Computed properties of LiFeNbO4 (Imma)

The starting structure is Materials Project mp-754546.

LDA: plane-wave DFT (Quantum ESPRESSO), gave the structure
PET-OMat-S: machine-learned potential, relaxed for itself

Computing times, on virtual CPUs of a shared server
Method | k-points | One run
LDA (Quantum ESPRESSO) | 7×7×7 | 3.1 min on 16 CPUs
PET-OMat-S | n/a | under 1 s on 1 CPU
One run is the wall time to compute the 14-atom cell from scratch, at fixed geometry with those k-points, plus any analysis of its bands, orbitals and charges, which differs between methods.

A machine-learned potential finds that this structure, once disturbed, distorts and gains at least 16 meV per atom. The density of states is a broadened average over interpolated bands, and can be 20% or more from the value at the Fermi level itself. LDA often misses the gap of magnetic compounds like this one. Bulk LiFeNbO4 was computed with parallel spins. At its relaxed geometry under LDA, one antiparallel start ends about 80 meV per magnetic atom higher, and no other order was tried. The k-mesh alone can make changes of about 3% in the density of states, so its trend here is hardly resolved.

Property | Method and value
Formation energy (eV/atom) | LDA gives −2.307
Spin moment per atom (μB) | LDA gives 0.57
Volume per atom (Å³) | LDA gives 10.69, PET-OMat-S gives 12.05
Density of states within 0.4 eV of E_F (states/eV per atom) | LDA gives 0.38

It has no band gap in LDA, and the states at the Fermi level are mainly Fe d. In VASP, LDA gives a density of states within 0.4 eV of E_F of 0.43 states/eV per atom.

At 0 K, PET-OMat-S finds it unstable, with imaginary vibration at the zone centre (down to 134i cm⁻¹).

data_LiFeNbO4
_symmetry_space_group_name_H-M 'Imma'
_symmetry_Int_Tables_number 74
_cell_length_a 5.806
_cell_length_b 6.081
_cell_length_c 8.48
_cell_angle_alpha 90
_cell_angle_beta 90
_cell_angle_gamma 90
loop_
_atom_site_label
_atom_site_fract_x
_atom_site_fract_y
_atom_site_fract_z
Li1 0 0.25 0.1386
O1 0 0.0214 0.7321
O2 0.273 0.25 0.0012
Fe1 0.25 0.25 0.75
Nb1 0 0 0.5